Tetragonal Sc2Ir5NiB2 from first principles

The starting structure is Materials Project mp-1209056.

VASP relaxed the atoms and the lattice in PBE, with PBE PAW potentials (B, Sc_sv, Ni_pv, Ir), a 520 eV cutoff, Gaussian smearing of 0.1 eV and 3×3×9 k-points along the computed cell's own vectors. The spins are collinear and spin–orbit coupling is left out, so no moment has an orbital part. An atom's moment is the part within a sphere round it, so the atoms' moments needn't add up to the cell's. In a test, a search of spin orders like the one below ended with antiparallel spins for three in four known antiferromagnets, and with parallel ones for seven in eight ferromagnets.

Computing times, on virtual CPUs of a shared server
Method | k-points | Work | Runs | Total CPU time
PBE (VASP) | 3×3×9 | 1 cell of 20 atoms, relaxed | 4 | 2.4 h
A total includes any relaxation, mostly from another method's geometry, and further runs for band edges, spin states, other properties or references, whose cells and meshes can differ.

A machine-learned potential finds that the relaxed structure, once disturbed, distorts and gains about 7 meV per atom or more. The PBE formation energy is against the pure elements, each relaxed by the same method, and has no fitted corrections. In a test on known compounds, such values lay typically 0.05 eV per atom from measured enthalpies, and over 0.18 in one case of ten. It doesn't show whether the crystal is stable against other compounds.

Net spin moment of the 20-atom cell: PBE gives 1.55 μB
Formation energy: PBE gives −0.674 eV/atom
Volume: PBE gives 13.30 Å³ per atom

In PBE the state given has parallel spins, and no gap or one of under 0.1 eV. Its spins started with sizes of 1.5 μB on Ni. The crystal was first relaxed from a start with parallel spins, and one other pattern of signs was then tried at that geometry. The first state is the one given. The other had no atom with a moment of 0.1 μB or more, with a net moment of 0.00 μB for this cell, and lay 15 meV per atom of Ni above it. An order that wasn't tried may lie lower. The relaxation kept the symmetry of the atoms and their starting spins. Any distortions of under 0.02 Å were then averaged out.

The crystal is tetragonal, P4/mbm (No. 127), with a = 9.378 Å, c = 3.026 Å. These and the sites are of the conventional cell, and the computed one has 20 atoms.

Element | Site | Position | Spin moment in PBE (μB)
B | 4g | 0.3738, 0.1262, 0 | 0.00
Sc | 4g | 0.1770, 0.3230, 0 | −0.01
Ni | 2a | 0, 0, 0 | 0.46
Ir | 8j | 0.2148, 0.0692, 1/2 | 0.08
Ir | 2c | 0, 1/2, 1/2 | 0.03